Relaxed structures: Ti2Te2P

The amount of B in a sheet of Ti2Te2P was varied, by putting it in place of one P atom in cells of 35 and 20 atoms. In each cell the atoms and the in-plane lattice relaxed.

A sheet of Ti2Te2P, relaxed in r2SCAN (VASP):
5
Lattice="3.6492 0 0 -1.8246 3.1603 0 0 0 19.2706" pbc="T T F"
Te 0 2.107 6.497
Ti 1.825 1.053 8.309
P 0 0 9.635
Ti 0 2.107 10.962
Te 1.825 1.053 12.773

B substituting for P in a sheet of Ti2Te2P, 14.3% B, relaxed in r2SCAN (VASP):
35
Lattice="-9.0595 3.1383 0 1.8119 -9.4149 0 0 0 19.2706" pbc="T T F"
Te -1.765 -7.342 6.524
Te -7.246 -4.187 6.481
Te -3.664 -4.215 6.524
Te -0.006 -4.134 6.524
Te -5.436 -1.046 6.49
Te -1.811 -1.043 6.481
Te -7.251 2.092 6.481
Ti -1.812 -5.23 8.298
Ti -7.248 -2.104 8.302
Ti -3.614 -2.087 8.302
Ti -5.445 1.052 8.302
Ti 0.113 -8.426 8.353
Ti -5.542 -5.3 8.353
Ti -0.007 -1.966 8.353
P -3.643 -6.278 9.638
P 0.011 -6.292 9.638
P -5.444 -3.155 9.633
P -1.804 -3.121 9.638
P -7.258 0.015 9.633
P -3.605 0.002 9.633
B 0 0 9.635
Ti -7.24 -4.311 10.918
Ti -1.706 -0.976 10.918
Ti -7.361 2.149 10.918
Ti -1.802 -7.329 10.969
Ti -3.634 -4.19 10.969
Ti 0 -4.173 10.969
Ti -5.436 -1.046 10.972
Te -7.241 -2.142 12.747
Te -3.583 -2.062 12.747
Te -5.482 1.066 12.747
Te 0.003 -8.368 12.789
Te -5.437 -5.233 12.789
Te -1.812 -5.23 12.781
Te -0.002 -2.09 12.789

B substituting for P in a sheet of Ti2Te2P, 14.3% B, relaxed in PBEsol (GPAW):
35
Lattice="-8.8848 3.0778 0 1.777 -9.2333 0 0 0 19.2706" pbc="T T F"
Te -1.724 -7.204 6.523
Te -7.105 -4.102 6.473
Te -3.6 -4.138 6.523
Te -0.007 -4.046 6.523
Te -5.331 -1.026 6.485
Te -1.78 -1.024 6.473
Te -7.108 2.048 6.473
Ti -1.777 -5.13 8.314
Ti -7.106 -2.065 8.313
Ti -3.544 -2.044 8.313
Ti -5.343 1.031 8.313
Ti 0.115 -8.263 8.365
Ti -5.436 -5.202 8.365
Ti -0.01 -1.925 8.365
P -3.572 -6.159 9.639
P 0.012 -6.169 9.639
P -5.336 -3.095 9.631
P -1.771 -3.061 9.639
P -7.12 0.013 9.631
P -3.536 0.004 9.631
B 0 0 9.635
Ti -7.098 -4.231 10.906
Ti -1.672 -0.954 10.906
Ti -7.223 2.107 10.906
Ti -1.765 -7.186 10.957
Ti -3.564 -4.112 10.957
Ti -0.002 -4.091 10.957
Ti -5.331 -1.026 10.956
Te -7.101 -2.109 12.748
Te -3.508 -2.017 12.748
Te -5.384 1.049 12.748
Te 0 -8.204 12.797
Te -5.328 -5.131 12.797
Te -1.777 -5.13 12.786
Te -0.003 -2.054 12.797

B substituting for P in a sheet of Ti2Te2P, 25% B, relaxed in r2SCAN (VASP):
20
Lattice="7.2012 0 0 -3.6006 6.2364 0 0 0 19.2706" pbc="T T F"
Te 0 2.075 6.472
Te -1.803 5.199 6.472
Te 1.803 5.199 6.472
Te 3.601 2.079 6.573
Ti 1.704 0.984 8.346
Ti 5.497 0.984 8.346
Ti 0 4.158 8.298
Ti 3.601 4.269 8.346
B 0 0 9.635
P 3.601 0 9.635
P -1.8 3.118 9.635
P 1.8 3.118 9.635
Ti 0 1.968 10.925
Ti -1.897 5.253 10.925
Ti 1.897 5.253 10.925
Ti 3.601 2.079 10.972
Te 0 4.158 12.697
Te 1.797 1.038 12.799
Te 5.404 1.038 12.799
Te 3.601 4.161 12.799

B substituting for P in a sheet of Ti2Te2P, 25% B, relaxed in PBEsol (GPAW):
20
Lattice="7.0476 0 0 -3.5238 6.1034 0 0 0 19.2706" pbc="T T F"
Te 0 2.033 6.457
Te -1.763 5.087 6.457
Te 1.763 5.087 6.457
Te 3.524 2.034 6.563
Ti 0 4.069 8.307
Ti 1.665 0.961 8.359
Ti 5.383 0.961 8.359
Ti 3.524 4.181 8.359
B 0 0 9.635
P 3.524 0 9.635
P -1.762 3.052 9.635
P 1.762 3.052 9.635
Ti 0 1.922 10.912
Ti -1.859 5.142 10.912
Ti 1.859 5.142 10.912
Ti 3.524 2.034 10.963
Te 0 4.069 12.707
Te 1.761 1.017 12.814
Te 5.287 1.017 12.814
Te 3.524 4.07 12.814
